Relaxed structures: Cd8S4SeTe3

In Cd8S4SeTe3, one S atom in 8 (site 2 of 4) was replaced by O, P or As. All runs used one cell of 32 atoms, in which the atoms and the lattice relaxed.

Cd8S4SeTe3 (Pm), relaxed in r2SCAN:
{"group": "Pm", "cell": {"a": 10.375, "b": 4.36, "c": 10.38, "beta": 93.15}, "sites": [["Cd", "1a", 0.1695, 0, 0.3208], ["Cd", "1a", 0.2615, 0, 0.7656], ["Cd", "1a", 0.6471, 0, 0.8159], ["Cd", "1a", 0.7665, 0, 0.2615], ["Cd", "1b", 0.012, 0.5, 0.0135], ["Cd", "1b", 0.4008, 0.5, 0.0827], ["Cd", "1b", 0.5031, 0.5, 0.5014], ["Cd", "1b", 0.9024, 0.5, 0.5684], ["S", "1a", 0.4716, 0, 0.636], ["S", "1a", 0.9845, 0, 0.1474], ["S", "1b", 0.2286, 0.5, 0.8981], ["S", "1b", 0.724, 0.5, 0.3914], ["Se", "1b", 0.3132, 0.5, 0.315], ["Te", "1a", 0.068, 0, 0.5626], ["Te", "1a", 0.5637, 0, 0.067], ["Te", "1b", 0.813, 0.5, 0.8154]]}

Cd8S4SeTe3 (Pm), relaxed in PBEsol:
{"group": "Pm", "cell": {"a": 10.277, "b": 4.316, "c": 10.28, "beta": 93.07}, "sites": [["Cd", "1a", 0.0123, 0, 0.0136], ["Cd", "1a", 0.4008, 0, 0.0825], ["Cd", "1a", 0.5033, 0, 0.5015], ["Cd", "1a", 0.9019, 0, 0.5683], ["Cd", "1b", 0.1691, 0.5, 0.3208], ["Cd", "1b", 0.2614, 0.5, 0.7657], ["Cd", "1b", 0.6468, 0.5, 0.8154], ["Cd", "1b", 0.7666, 0.5, 0.2614], ["S", "1a", 0.2287, 0, 0.8981], ["S", "1a", 0.7239, 0, 0.3912], ["S", "1b", 0.4713, 0.5, 0.6359], ["S", "1b", 0.9844, 0.5, 0.1473], ["Se", "1a", 0.3133, 0, 0.3153], ["Te", "1a", 0.8132, 0, 0.8159], ["Te", "1b", 0.068, 0.5, 0.563], ["Te", "1b", 0.5642, 0.5, 0.067]]}

Cd8S4SeTe3 (Pm), relaxed in r2SCAN+D4:
{"group": "Pm", "cell": {"a": 10.333, "b": 4.342, "c": 10.337, "beta": 93.11}, "sites": [["Cd", "1a", 0.0121, 0, 0.0136], ["Cd", "1a", 0.4006, 0, 0.0826], ["Cd", "1a", 0.5032, 0, 0.5014], ["Cd", "1a", 0.9021, 0, 0.5683], ["Cd", "1b", 0.1696, 0.5, 0.3207], ["Cd", "1b", 0.2616, 0.5, 0.7657], ["Cd", "1b", 0.6467, 0.5, 0.8157], ["Cd", "1b", 0.7669, 0.5, 0.2616], ["S", "1a", 0.2285, 0, 0.8979], ["S", "1a", 0.7238, 0, 0.3912], ["S", "1b", 0.4713, 0.5, 0.6357], ["S", "1b", 0.9845, 0.5, 0.1473], ["Se", "1a", 0.3133, 0, 0.3152], ["Te", "1a", 0.8131, 0, 0.8157], ["Te", "1b", 0.0682, 0.5, 0.5628], ["Te", "1b", 0.5639, 0.5, 0.0673]]}

Cd8S4SeTe3 (Pm), relaxed in HSE06:
{"group": "Pm", "cell": {"a": 10.394, "b": 4.362, "c": 10.395, "beta": 93.15}, "sites": [["Cd", "1a", 0.0118, 0, 0.0134], ["Cd", "1a", 0.4011, 0, 0.0824], ["Cd", "1a", 0.5028, 0, 0.5014], ["Cd", "1a", 0.9026, 0, 0.5685], ["Cd", "1b", 0.1694, 0.5, 0.3209], ["Cd", "1b", 0.261, 0.5, 0.7652], ["Cd", "1b", 0.6476, 0.5, 0.8161], ["Cd", "1b", 0.766, 0.5, 0.2613], ["S", "1a", 0.2286, 0, 0.8984], ["S", "1a", 0.7243, 0, 0.3919], ["S", "1b", 0.4719, 0.5, 0.6367], ["S", "1b", 0.9843, 0.5, 0.1477], ["Se", "1a", 0.3132, 0, 0.3145], ["Te", "1a", 0.8131, 0, 0.8152], ["Te", "1b", 0.0679, 0.5, 0.5624], ["Te", "1b", 0.5638, 0.5, 0.0667]]}

O substituting for S (site 2 of 4) in Cd8S4SeTe3 (Pm), 1 in 8, relaxed in r2SCAN:
32
Lattice="0 -8.6563 0 10.285 0 0.0164 -0.5667 4.3281 10.2559" pbc="T T T"
S 8.714 -6.543 0.217
S 8.714 -2.113 0.217
Cd 4.374 -4.328 1.023
Cd 4.57 0 1.209
Te 1.872 0 1.894
Te 1.77 -4.328 1.958
Cd 7.283 -6.719 2.435
Cd 7.283 -1.937 2.435
S 6.125 -4.328 2.838
O 6.092 0 2.818
Cd 1.652 -6.522 3.641
Cd 1.652 -2.135 3.641
Te 9.267 -6.549 4.456
Te 9.267 -2.108 4.456
Cd 5.008 0 4.829
Cd 4.813 -4.328 5.063
S 3.488 -2.108 5.385
S 3.488 2.108 5.385
Cd 9.071 -4.328 6.088
Cd 9.156 0 6.248
Se 6.636 -4.328 7.03
Se 6.639 0 6.981
Cd 2.054 -2.158 7.587
Cd 2.054 2.158 7.587
S 0.631 -4.328 7.838
S 0.647 0 8.01
Cd 6.528 -2.151 8.497
Cd 6.528 2.151 8.497
Te 4.009 -2.212 9.635
Te 4.009 2.212 9.635
Cd 9.622 -4.328 10.107
Cd 9.504 0 10.245

O substituting for S (site 2 of 4) in Cd8S4SeTe3 (Pm), 1 in 8, relaxed in PBEsol:
32
Lattice="0 -8.5482 0 10.204 0 0.0228 -0.5557 4.2741 10.1752" pbc="T T T"
S 8.643 -6.46 0.222
S 8.643 -2.089 0.222
Cd 4.342 -4.274 1.02
Cd 4.541 0 1.21
Te 1.757 -4.274 1.936
Te 1.86 0 1.868
Cd 7.23 -6.625 2.418
Cd 7.23 -1.923 2.418
S 6.076 -4.274 2.821
O 6.051 0 2.809
Cd 1.649 -6.442 3.619
Cd 1.649 -2.106 3.619
Te 9.205 -6.47 4.419
Te 9.205 -2.079 4.419
Cd 4.964 0 4.802
Cd 4.772 -4.274 5.023
S 3.46 -2.082 5.351
S 3.46 2.082 5.351
Cd 9.008 -4.274 6.049
Cd 9.093 0 6.213
Se 6.594 0 6.927
Se 6.586 -4.274 6.969
Cd 2.037 -2.134 7.527
Cd 2.037 2.134 7.527
S 0.624 -4.274 7.78
S 0.648 0 7.952
Cd 6.485 -2.125 8.44
Cd 6.485 2.125 8.44
Te 3.979 -2.189 9.555
Te 3.979 2.189 9.555
Cd 9.547 -4.274 10.033
Cd 9.434 0 10.163

O substituting for S (site 2 of 4) in Cd8S4SeTe3 (Pm), 1 in 8, relaxed in r2SCAN+D4:
32
Lattice="0 -8.62 0 10.2402 0 0.0203 -0.5603 4.31 10.2137" pbc="T T T"
S 8.678 -6.516 0.219
S 8.678 -2.104 0.219
Cd 4.356 -4.31 1.024
Cd 4.55 0 1.205
Te 1.861 0 1.885
Te 1.761 -4.31 1.955
Cd 7.25 -6.69 2.422
Cd 7.25 -1.93 2.422
S 6.106 -4.31 2.829
O 6.069 0 2.808
Cd 1.645 -6.496 3.633
Cd 1.645 -2.124 3.633
Te 9.223 -6.524 4.439
Te 9.223 -2.096 4.439
Cd 4.99 0 4.808
Cd 4.792 -4.31 5.042
S 3.479 -2.097 5.367
S 3.479 2.097 5.367
Cd 9.034 -4.31 6.065
Cd 9.121 0 6.232
Se 6.606 -4.31 7.002
Se 6.609 0 6.954
Cd 2.048 -2.148 7.556
Cd 2.048 2.148 7.556
S 0.633 -4.31 7.802
S 0.65 0 7.984
Cd 6.506 -2.141 8.464
Cd 6.506 2.141 8.464
Te 3.994 -2.203 9.596
Te 3.994 2.203 9.596
Cd 9.586 -4.31 10.066
Cd 9.464 0 10.211

O substituting for S (site 2 of 4) in Cd8S4SeTe3 (Pm), 1 in 8, relaxed in HSE06:
32
Lattice="0 -8.6565 0 10.3023 0 0.0174 -0.5666 4.3282 10.2746" pbc="T T T"
S 8.724 -6.542 0.218
S 8.724 -2.115 0.218
Cd 4.382 -4.328 1.02
Cd 4.579 0 1.21
Te 1.879 0 1.896
Te 1.776 -4.328 1.954
Cd 7.307 -6.715 2.451
Cd 7.307 -1.942 2.451
S 6.124 -4.328 2.843
O 6.096 0 2.822
Cd 1.66 -6.52 3.637
Cd 1.66 -2.137 3.637
Te 9.295 -6.546 4.465
Te 9.295 -2.111 4.465
Cd 5.012 0 4.848
Cd 4.824 -4.328 5.077
S 3.486 -2.112 5.392
S 3.486 2.112 5.392
Cd 9.091 -4.328 6.102
Cd 9.171 0 6.25
Se 6.653 -4.328 7.043
Se 6.657 0 6.996
Cd 2.057 -2.159 7.605
Cd 2.057 2.159 7.605
S 0.628 -4.328 7.859
S 0.644 0 8.016
Cd 6.533 -2.153 8.517
Cd 6.533 2.153 8.517
Te 4.014 -2.213 9.654
Te 4.014 2.213 9.654
Cd 9.635 -4.328 10.134
Cd 9.524 0 10.262

P substituting for S (site 2 of 4) in Cd8S4SeTe3 (Pm), 1 in 8, relaxed in r2SCAN:
32
Lattice="0 -8.5402 0 10.4695 0 0.0426 -0.551 4.2701 10.4482" pbc="T T T"
S 8.897 -6.384 0.204
S 8.897 -2.156 0.204
Cd 4.512 -4.27 1.075
Cd 4.524 0 1.132
Te 1.853 -4.27 1.919
Te 1.823 0 1.895
Cd 7.564 -6.477 2.479
Cd 7.564 -2.064 2.479
S 6.223 -4.27 2.921
P 6.203 0 2.932
Cd 1.781 -6.421 3.724
Cd 1.781 -2.119 3.724
Te 9.576 -6.38 4.552
Te 9.576 -2.16 4.552
Cd 4.956 -4.27 5.201
Cd 5.01 0 5.151
S 3.499 -2.139 5.562
S 3.499 2.139 5.562
Cd 9.256 0 6.295
Cd 9.281 -4.27 6.352
Se 6.799 -4.27 7.186
Se 6.805 0 7.207
Cd 2.033 -2.136 7.704
Cd 2.033 2.136 7.704
S 0.606 0 8.044
S 0.607 -4.27 8.097
Cd 6.65 -2.132 8.742
Cd 6.65 2.132 8.742
Te 4.035 -2.145 9.721
Te 4.035 2.145 9.721
Cd 9.783 0 10.336
Cd 9.73 -4.27 10.373

P substituting for S (site 2 of 4) in Cd8S4SeTe3 (Pm), 1 in 8, relaxed in PBEsol:
32
Lattice="0 -8.4482 0 10.373 0 0.0488 -0.5393 4.2241 10.3454" pbc="T T T"
S 8.814 -6.314 0.211
S 8.814 -2.134 0.211
Cd 4.473 -4.224 1.071
Cd 4.483 0 1.124
Te 1.835 -4.224 1.897
Te 1.809 0 1.874
Cd 7.499 -6.402 2.458
Cd 7.499 -2.046 2.458
S 6.17 -4.224 2.898
P 6.15 0 2.911
Cd 1.771 -6.351 3.691
Cd 1.771 -2.097 3.691
Te 9.491 -6.308 4.503
Te 9.491 -2.14 4.503
Cd 4.959 0 5.107
Cd 4.912 -4.224 5.152
S 3.472 -2.114 5.513
S 3.472 2.114 5.513
Cd 9.174 0 6.231
Cd 9.202 -4.224 6.297
Se 6.738 -4.224 7.118
Se 6.742 0 7.135
Cd 2.017 -2.112 7.632
Cd 2.017 2.112 7.632
S 0.606 -4.224 8.021
S 0.602 0 7.96
Cd 6.594 -2.109 8.666
Cd 6.594 2.109 8.666
Te 4 -2.123 9.628
Te 4 2.123 9.628
Cd 9.703 0 10.239
Cd 9.647 -4.224 10.281

P substituting for S (site 2 of 4) in Cd8S4SeTe3 (Pm), 1 in 8, relaxed in r2SCAN+D4:
32
Lattice="0 -8.4967 0 10.4338 0 0.0429 -0.5487 4.2484 10.4075" pbc="T T T"
S 8.865 -6.349 0.206
S 8.865 -2.147 0.206
Cd 4.504 -4.248 1.072
Cd 4.509 0 1.128
Te 1.851 -4.248 1.908
Te 1.815 0 1.881
Cd 7.539 -6.444 2.469
Cd 7.539 -2.053 2.469
S 6.205 -4.248 2.913
P 6.18 0 2.925
Cd 1.78 -6.389 3.71
Cd 1.78 -2.108 3.71
Te 9.545 -6.346 4.529
Te 9.545 -2.15 4.529
Cd 4.99 0 5.135
Cd 4.94 -4.248 5.18
S 3.488 -2.127 5.544
S 3.488 2.127 5.544
Cd 9.249 -4.248 6.328
Cd 9.223 0 6.269
Se 6.775 -4.248 7.156
Se 6.78 0 7.176
Cd 2.023 -2.125 7.673
Cd 2.023 2.125 7.673
S 0.601 0 8.013
S 0.602 -4.248 8.068
Cd 6.628 -2.122 8.71
Cd 6.628 2.122 8.71
Te 4.02 -2.135 9.68
Te 4.02 2.135 9.68
Cd 9.692 -4.248 10.333
Cd 9.756 0 10.301

P substituting for S (site 2 of 4) in Cd8S4SeTe3 (Pm), 1 in 8, relaxed in HSE06:
32
Lattice="0 -8.565 0 10.4725 0 0.0544 -0.5395 4.2825 10.4622" pbc="T T T"
S 8.902 -6.406 0.209
S 8.902 -2.159 0.209
Cd 4.512 -4.282 1.082
Cd 4.526 0 1.138
Te 1.851 -4.282 1.922
Te 1.823 0 1.904
Cd 7.563 -6.492 2.496
Cd 7.563 -2.073 2.496
S 6.221 -4.282 2.928
P 6.21 0 2.94
Cd 1.787 -6.435 3.73
Cd 1.787 -2.13 3.73
Te 9.587 -6.4 4.568
Te 9.587 -2.165 4.568
Cd 4.964 -4.282 5.22
Cd 5.021 0 5.167
S 3.502 -2.147 5.569
S 3.502 2.147 5.569
Cd 9.273 0 6.313
Cd 9.295 -4.282 6.363
Se 6.812 -4.282 7.209
Se 6.819 0 7.23
Cd 2.047 -2.142 7.722
Cd 2.047 2.142 7.722
S 0.619 -4.282 8.1
S 0.619 0 8.054
Cd 6.661 -2.139 8.762
Cd 6.661 2.139 8.762
Te 4.042 -2.151 9.747
Te 4.042 2.151 9.747
Cd 9.746 -4.282 10.393
Cd 9.79 0 10.359

As substituting for S (site 2 of 4) in Cd8S4SeTe3 (Pm), 1 in 8, relaxed in r2SCAN:
32
Lattice="0 -8.5404 0 10.5019 0 0.0176 -0.5778 4.2702 10.4833" pbc="T T T"
S 8.937 -6.374 0.171
S 8.937 -2.167 0.171
Cd 4.517 -4.27 1.069
Cd 4.488 0 1.075
Te 1.861 -4.27 1.917
Te 1.809 0 1.9
Cd 7.638 -6.427 2.453
Cd 7.638 -2.114 2.453
S 6.229 -4.27 2.917
As 6.21 0 2.944
Cd 1.778 -6.418 3.727
Cd 1.778 -2.123 3.727
Te 9.609 -6.368 4.553
Te 9.609 -2.172 4.553
Cd 4.964 -4.27 5.213
Cd 4.968 0 5.23
S 3.481 -2.153 5.582
S 3.481 2.153 5.582
Cd 9.258 0 6.278
Cd 9.285 -4.27 6.366
Se 6.804 -4.27 7.198
Se 6.82 0 7.226
Cd 2.01 -2.142 7.723
Cd 2.01 2.142 7.723
S 0.581 -4.27 8.135
S 0.586 0 8.052
Cd 6.646 -2.132 8.758
Cd 6.646 2.132 8.758
Te 4.026 -2.13 9.728
Te 4.026 2.13 9.728
Cd 9.816 0 10.326
Cd 9.73 -4.27 10.388

As substituting for S (site 2 of 4) in Cd8S4SeTe3 (Pm), 1 in 8, relaxed in PBEsol:
32
Lattice="0 -8.4669 0 10.3925 0 0.0348 -0.5544 4.2334 10.373" pbc="T T T"
S 8.847 -6.318 0.184
S 8.847 -2.149 0.184
Cd 4.474 -4.233 1.068
Cd 4.442 0 1.066
Te 1.838 -4.233 1.898
Te 1.792 0 1.888
Cd 7.562 -6.364 2.437
Cd 7.562 -2.103 2.437
S 6.171 -4.233 2.898
As 6.155 0 2.923
Cd 1.772 -6.36 3.695
Cd 1.772 -2.107 3.695
Te 9.514 -6.308 4.512
Te 9.514 -2.159 4.512
Cd 4.921 -4.233 5.166
Cd 4.916 0 5.188
S 3.459 -2.135 5.532
S 3.459 2.135 5.532
Cd 9.173 0 6.215
Cd 9.207 -4.233 6.318
Se 6.742 -4.233 7.137
Se 6.754 0 7.158
Cd 2 -2.121 7.65
Cd 2 2.121 7.65
S 0.59 0 7.959
S 0.592 -4.233 8.056
Cd 6.592 -2.113 8.683
Cd 6.592 2.113 8.683
Te 3.993 -2.111 9.635
Te 3.993 2.111 9.635
Cd 9.733 0 10.231
Cd 9.648 -4.233 10.301

As substituting for S (site 2 of 4) in Cd8S4SeTe3 (Pm), 1 in 8, relaxed in r2SCAN+D4:
32
Lattice="0 -8.4954 0 10.4658 0 0.0173 -0.576 4.2477 10.4437" pbc="T T T"
S 8.904 -6.338 0.172
S 8.904 -2.157 0.172
Cd 4.505 -4.248 1.067
Cd 4.475 0 1.072
Te 1.856 -4.248 1.905
Te 1.803 0 1.889
Cd 7.614 -6.392 2.442
Cd 7.614 -2.103 2.442
S 6.209 -4.248 2.909
As 6.188 0 2.938
Cd 1.776 -6.385 3.715
Cd 1.776 -2.111 3.715
Te 9.578 -6.333 4.53
Te 9.578 -2.163 4.53
Cd 4.948 -4.248 5.192
Cd 4.948 0 5.214
S 3.47 -2.143 5.566
S 3.47 2.143 5.566
Cd 9.224 0 6.25
Cd 9.253 -4.248 6.343
Se 6.779 -4.248 7.168
Se 6.795 0 7.196
Cd 1.999 -2.131 7.693
Cd 1.999 2.131 7.693
S 0.58 0 8.019
S 0.576 -4.248 8.109
Cd 6.622 -2.122 8.726
Cd 6.622 2.122 8.726
Te 4.01 -2.119 9.687
Te 4.01 2.119 9.687
Cd 9.785 0 10.286
Cd 9.693 -4.248 10.351

As substituting for S (site 2 of 4) in Cd8S4SeTe3 (Pm), 1 in 8, relaxed in HSE06:
32
Lattice="0 -8.6015 0 10.477 0 0.0458 -0.5483 4.3008 10.4792" pbc="T T T"
S 8.923 -6.424 0.188
S 8.923 -2.177 0.188
Cd 4.507 -4.301 1.074
Cd 4.485 0 1.078
Te 1.848 -4.301 1.929
Te 1.805 0 1.92
Cd 7.615 -6.466 2.475
Cd 7.615 -2.136 2.475
S 6.218 -4.301 2.925
As 6.21 0 2.952
Cd 1.787 -6.459 3.726
Cd 1.787 -2.142 3.726
Te 9.592 -6.416 4.58
Te 9.592 -2.185 4.58
Cd 4.965 -4.301 5.23
Cd 4.974 0 5.246
S 3.49 -2.169 5.581
S 3.49 2.169 5.581
Cd 9.263 0 6.297
Cd 9.29 -4.301 6.379
Se 6.807 -4.301 7.225
Se 6.821 0 7.254
Cd 2.031 -2.155 7.733
Cd 2.031 2.155 7.733
S 0.612 0 8.048
S 0.61 -4.301 8.124
Cd 6.654 -2.149 8.775
Cd 6.654 2.149 8.775
Te 4.033 -2.145 9.749
Te 4.033 2.145 9.749
Cd 9.811 0 10.349
Cd 9.742 -4.301 10.409
